Sr2NiAl6O12 (R-3)

The starting structure is that of Ba2MnB6O12 (R-3), with Mn replaced by Ni, Ba replaced by Sr, and B replaced by Al.

Method
VASP relaxed the atoms and the lattice in PBE+U, with PBE PAW potentials (O, Al, Ni_pv, Sr_sv), a 520 eV cutoff, Gaussian smearing of 0.05 eV, U = 6.2 eV on Ni d and 4×4×4 k-points along the computed cell's own vectors. r2SCAN was run once at that geometry, with no U, from the same starting spins. The spins are collinear and spin–orbit coupling is left out, so no moment has an orbital part. An atom's moment is the part within a sphere round it, so the atoms' moments needn't add up to the cell's. In a test, such moments on V to Ni lay typically 0.2 to 0.4 μB from measured ordered moments.

Computing times, on virtual CPUs of a shared server
Method | k-points | Work | Runs | Total CPU time
PBE+U (VASP) | 4×4×4 | 1 cell of 21 atoms, relaxed | 3 | 40 min
r2SCAN (VASP) | 4×4×4 | 1 cell of 21 atoms, fixed geometry | 1 | 30 min
A total includes any relaxation, mostly from another method's geometry, and further runs for band edges, spin states, other properties or references, whose cells and meshes can differ.

A machine-learned potential finds that the relaxed structure, once disturbed, distorts and gains about 189 meV per atom or more. The atoms moved far, or the cell changed much in shape, as it relaxed. So its bonds may not be those of the starting structure. The PBE+U formation energy is against the pure elements, each relaxed by the same method but with no U on Ni. It includes the fitted corrections of Wang et al. (2021) that the Materials Project uses: −0.687 eV for each O and −2.541 eV for each Ni. In a test on known compounds, such values lay typically 0.05 eV per atom from measured enthalpies, and over 0.18 in one case of ten. It doesn't show whether the crystal is stable against other compounds.

Structure
The crystal is trigonal (R-3). Its 21-atom cell in extended XYZ format, in Å:
21
Lattice="3.9648 2.2891 5.1382 -3.9648 2.2891 5.1382 0 -4.5781 5.1382" pbc="T T T"
O 2.319 -2.644 9.005
O 1.13 3.33 9.005
O -3.449 -0.687 9.005
O -2.319 2.644 6.409
O -1.13 -3.33 6.409
O 3.449 0.687 6.409
O 1.626 0.492 8.712
O -1.239 1.162 8.712
O -0.387 -1.654 8.712
O -1.626 -0.492 6.703
O 1.239 -1.162 6.703
O 0.387 1.654 6.703
Al 1.366 -1.28 8.697
Al 0.425 1.823 8.697
Al -1.792 -0.543 8.697
Al -1.366 1.28 6.718
Al -0.425 -1.823 6.718
Al 1.792 0.543 6.718
Ni 0 0 0
Sr 0 0 3.159
Sr 0 0 12.255

Spin moments in μB, in the same order of atoms:
PBE+U: 0.02 0.02 0.02 0.02 0.02 0.02 0.00 0.00 0.00 0.00 0.00 0.00 0.00 0.00 0.00 0.00 0.00 0.00 1.79 0.00 0.00
r2SCAN: 0.04 0.04 0.04 0.04 0.04 0.04 0.00 0.00 0.00 0.00 0.00 0.00 0.00 0.00 0.00 0.00 0.00 0.00 1.69 0.00 0.00

Results
Net spin moment of the 21-atom cell: PBE+U gives 2.00 μB, r2SCAN gives 2.00 μB
Formation energy: PBE+U gives −2.856 eV/atom
Volume: PBE+U gives 13.32 Å³ per atom

In PBE+U the state given has parallel spins, and a gap at the computed k-points. Its spins started with sizes of 3 μB on Ni. The crystal was relaxed from a start with parallel spins. No other order was tried, so the true one is left open. The relaxation kept the symmetry of the atoms and their starting spins. Any distortions of under 0.02 Å were then averaged out.